Relaxed structures: Ga2TeSe

The Se and Te atoms of Ga2TeSe were arranged in different patterns on the sites that they share. All patterns used one cell of 16 atoms with 8 of these sites, and the atoms and the lattice relaxed.

Ga2TeSe (P3m1), P3m1 order with 0% unlike pairs, relaxed in PBE+D3(BJ) (GPAW):
{"group": "P3m1", "cell": {"a": 3.937, "c": 16.159}, "sites": [["Ga", "1a", 0, 0, 0.4357], ["Ga", "1a", 0, 0, 0.5873], ["Ga", "1c", "2/3", "1/3", 0.0643], ["Ga", "1c", "2/3", "1/3", 0.9128], ["Se", "1a", 0, 0, 0.8443], ["Se", "1b", "1/3", "2/3", 0.6558], ["Te", "1a", 0, 0, 0.1475], ["Te", "1b", "1/3", "2/3", 0.3523]]}

Ga2TeSe (P3m1), P3m1 order with 33% unlike pairs, relaxed in PBE+D3(BJ) (GPAW):
{"group": "P3m1", "cell": {"a": 3.939, "c": 32.374}, "sites": [["Ga", "1a", 0, 0, 0.2118], ["Ga", "1a", 0, 0, 0.2875], ["Ga", "1a", 0, 0, 0.7111], ["Ga", "1a", 0, 0, 0.7871], ["Ga", "1b", "1/3", "2/3", 0.0368], ["Ga", "1b", "1/3", "2/3", 0.4608], ["Ga", "1b", "1/3", "2/3", 0.5364], ["Ga", "1b", "1/3", "2/3", 0.9615], ["Se", "1a", 0, 0, 0.4265], ["Se", "1c", "2/3", "1/3", 0.1775], ["Se", "1c", "2/3", "1/3", 0.6769], ["Se", "1c", "2/3", "1/3", 0.8212], ["Te", "1a", 0, 0, 0.0782], ["Te", "1a", 0, 0, 0.5778], ["Te", "1a", 0, 0, 0.92], ["Te", "1c", "2/3", "1/3", 0.3289]]}

Ga2TeSe (P3m1), P3m1 order with 17% unlike pairs, relaxed in PBE+D3(BJ) (GPAW):
{"group": "P3m1", "cell": {"a": 3.937, "c": 32.338}, "sites": [["Ga", "1a", 0, 0, 0.2097], ["Ga", "1a", 0, 0, 0.2854], ["Ga", "1a", 0, 0, 0.7218], ["Ga", "1a", 0, 0, 0.7975], ["Ga", "1b", "1/3", "2/3", 0.0361], ["Ga", "1b", "1/3", "2/3", 0.4606], ["Ga", "1b", "1/3", "2/3", 0.536], ["Ga", "1b", "1/3", "2/3", 0.9601], ["Se", "1a", 0, 0, 0.0704], ["Se", "1a", 0, 0, 0.926], ["Se", "1c", "2/3", "1/3", 0.3198], ["Se", "1c", "2/3", "1/3", 0.8318], ["Te", "1a", 0, 0, 0.4191], ["Te", "1a", 0, 0, 0.5777], ["Te", "1c", "2/3", "1/3", 0.1681], ["Te", "1c", "2/3", "1/3", 0.6802]]}
